Relaxed structures: Mg3Mn3Se4Te2

In Mg3Mn3Se4Te2, every Mg atom was replaced by Be, Cd or Hg. Each began in the structure of Mg3Mn3Se4Te2, and the atoms and the lattice relaxed within its symmetry.

Be3Mn3Se4Te2 (P3m1), spin-polarized, not the ground state, relaxed in PBEsol:
{"group": "P3m1", "cell": {"a": 3.766, "c": 20.512}, "sites": [["Be", "1a", 0, 0, 0.5175], ["Be", "1b", "1/3", "2/3", 0.1756], ["Be", "1b", "1/3", "2/3", 0.6593], ["Mn", "1a", 0, 0, 0.9858], ["Mn", "1c", "2/3", "1/3", 0.3272], ["Mn", "1c", "2/3", "1/3", 0.8138], ["Se", "1a", 0, 0, 0.8684], ["Se", "1b", "1/3", "2/3", 0.5497], ["Se", "1c", "2/3", "1/3", 0.2071], ["Se", "1c", "2/3", "1/3", 0.6922], ["Te", "1a", 0, 0, 0.3978], ["Te", "1b", "1/3", "2/3", 0.0556]]}

Be3Mn3Se4Te2 (P3m1), spin-polarized, not the ground state, relaxed in r2SCAN+rVV10:
{"group": "P3m1", "cell": {"a": 3.923, "c": 20.425}, "sites": [["Be", "1a", 0, 0, 0.5169], ["Be", "1b", "1/3", "2/3", 0.1754], ["Be", "1b", "1/3", "2/3", 0.6576], ["Mn", "1a", 0, 0, 0.9888], ["Mn", "1c", "2/3", "1/3", 0.3302], ["Mn", "1c", "2/3", "1/3", 0.8139], ["Se", "1a", 0, 0, 0.8665], ["Se", "1b", "1/3", "2/3", 0.5486], ["Se", "1c", "2/3", "1/3", 0.2073], ["Se", "1c", "2/3", "1/3", 0.6903], ["Te", "1a", 0, 0, 0.3978], ["Te", "1b", "1/3", "2/3", 0.0566]]}

Cd3Mn3Se4Te2 (P3m1), spin-polarized, not the ground state, relaxed in PBEsol:
{"group": "P3m1", "cell": {"a": 4.309, "c": 21.026}, "sites": [["Cd", "1a", 0, 0, 0.508], ["Cd", "1b", "1/3", "2/3", 0.1668], ["Cd", "1b", "1/3", "2/3", 0.6749], ["Mn", "1a", 0, 0, 0.986], ["Mn", "1c", "2/3", "1/3", 0.327], ["Mn", "1c", "2/3", "1/3", 0.8359], ["Se", "1a", 0, 0, 0.8672], ["Se", "1b", "1/3", "2/3", 0.5497], ["Se", "1c", "2/3", "1/3", 0.2095], ["Se", "1c", "2/3", "1/3", 0.7172], ["Te", "1a", 0, 0, 0.3743], ["Te", "1b", "1/3", "2/3", 0.0336]]}

Cd3Mn3Se4Te2 (P3m1), spin-polarized, not the ground state, relaxed in r2SCAN+rVV10:
{"group": "P3m1", "cell": {"a": 4.343, "c": 21.212}, "sites": [["Cd", "1a", 0, 0, 0.5083], ["Cd", "1b", "1/3", "2/3", 0.1676], ["Cd", "1b", "1/3", "2/3", 0.6738], ["Mn", "1a", 0, 0, 0.9866], ["Mn", "1c", "2/3", "1/3", 0.3277], ["Mn", "1c", "2/3", "1/3", 0.8343], ["Se", "1a", 0, 0, 0.8671], ["Se", "1b", "1/3", "2/3", 0.5495], ["Se", "1c", "2/3", "1/3", 0.2092], ["Se", "1c", "2/3", "1/3", 0.7151], ["Te", "1a", 0, 0, 0.3757], ["Te", "1b", "1/3", "2/3", 0.0351]]}

Hg3Mn3Se4Te2 (P3m1), spin-polarized, not the ground state, relaxed in PBEsol:
{"group": "P3m1", "cell": {"a": 4.334, "c": 20.999}, "sites": [["Hg", "1a", 0, 0, 0.5067], ["Hg", "1b", "1/3", "2/3", 0.1662], ["Hg", "1b", "1/3", "2/3", 0.6755], ["Mn", "1a", 0, 0, 0.9863], ["Mn", "1c", "2/3", "1/3", 0.3271], ["Mn", "1c", "2/3", "1/3", 0.837], ["Se", "1a", 0, 0, 0.8676], ["Se", "1b", "1/3", "2/3", 0.5495], ["Se", "1c", "2/3", "1/3", 0.2101], ["Se", "1c", "2/3", "1/3", 0.719], ["Te", "1a", 0, 0, 0.3724], ["Te", "1b", "1/3", "2/3", 0.0327]]}

Hg3Mn3Se4Te2 (P3m1), spin-polarized, not the ground state, relaxed in r2SCAN+rVV10:
{"group": "P3m1", "cell": {"a": 4.362, "c": 21.195}, "sites": [["Hg", "1a", 0, 0, 0.5071], ["Hg", "1b", "1/3", "2/3", 0.1665], ["Hg", "1b", "1/3", "2/3", 0.6744], ["Mn", "1a", 0, 0, 0.9869], ["Mn", "1c", "2/3", "1/3", 0.3278], ["Mn", "1c", "2/3", "1/3", 0.8354], ["Se", "1a", 0, 0, 0.8675], ["Se", "1b", "1/3", "2/3", 0.5495], ["Se", "1c", "2/3", "1/3", 0.2098], ["Se", "1c", "2/3", "1/3", 0.7166], ["Te", "1a", 0, 0, 0.3743], ["Te", "1b", "1/3", "2/3", 0.0342]]}

Cd3Mn3Se4Te2 (P3m1), held on the lattice of Mg3Mn3Se4Te2, spin-polarized, relaxed in r2SCAN:
{"group": "P3m1", "cell": {"a": 4.3, "c": 21.115}, "sites": [["Cd", "1a", 0, 0, 0.5081], ["Cd", "1b", "1/3", "2/3", 0.1673], ["Cd", "1b", "1/3", "2/3", 0.6738], ["Mn", "1a", 0, 0, 0.9862], ["Mn", "1c", "2/3", "1/3", 0.3274], ["Mn", "1c", "2/3", "1/3", 0.8344], ["Se", "1a", 0, 0, 0.8671], ["Se", "1b", "1/3", "2/3", 0.5498], ["Se", "1c", "2/3", "1/3", 0.2094], ["Se", "1c", "2/3", "1/3", 0.7155], ["Te", "1a", 0, 0, 0.3759], ["Te", "1b", "1/3", "2/3", 0.0352]]}

Cd3Mn3Se4Te2 (P3m1), held on the lattice of Mg3Mn3Se4Te2, spin-polarized, relaxed in PBEsol:
{"group": "P3m1", "cell": {"a": 4.258, "c": 20.867}, "sites": [["Cd", "1a", 0, 0, 0.5081], ["Cd", "1b", "1/3", "2/3", 0.1659], ["Cd", "1b", "1/3", "2/3", 0.6753], ["Mn", "1a", 0, 0, 0.9853], ["Mn", "1c", "2/3", "1/3", 0.3266], ["Mn", "1c", "2/3", "1/3", 0.8367], ["Se", "1a", 0, 0, 0.8669], ["Se", "1b", "1/3", "2/3", 0.5501], ["Se", "1c", "2/3", "1/3", 0.2094], ["Se", "1c", "2/3", "1/3", 0.7179], ["Te", "1a", 0, 0, 0.3746], ["Te", "1b", "1/3", "2/3", 0.0332]]}

Cd3Mn3Se4Te2 (P3m1), held on the lattice of Mg3Mn3Se4Te2, spin-polarized, relaxed in r2SCAN+rVV10:
{"group": "P3m1", "cell": {"a": 4.283, "c": 21.024}, "sites": [["Cd", "1a", 0, 0, 0.5082], ["Cd", "1b", "1/3", "2/3", 0.1673], ["Cd", "1b", "1/3", "2/3", 0.6739], ["Mn", "1a", 0, 0, 0.986], ["Mn", "1c", "2/3", "1/3", 0.3274], ["Mn", "1c", "2/3", "1/3", 0.8345], ["Se", "1a", 0, 0, 0.8668], ["Se", "1b", "1/3", "2/3", 0.5498], ["Se", "1c", "2/3", "1/3", 0.2093], ["Se", "1c", "2/3", "1/3", 0.7155], ["Te", "1a", 0, 0, 0.376], ["Te", "1b", "1/3", "2/3", 0.0352]]}
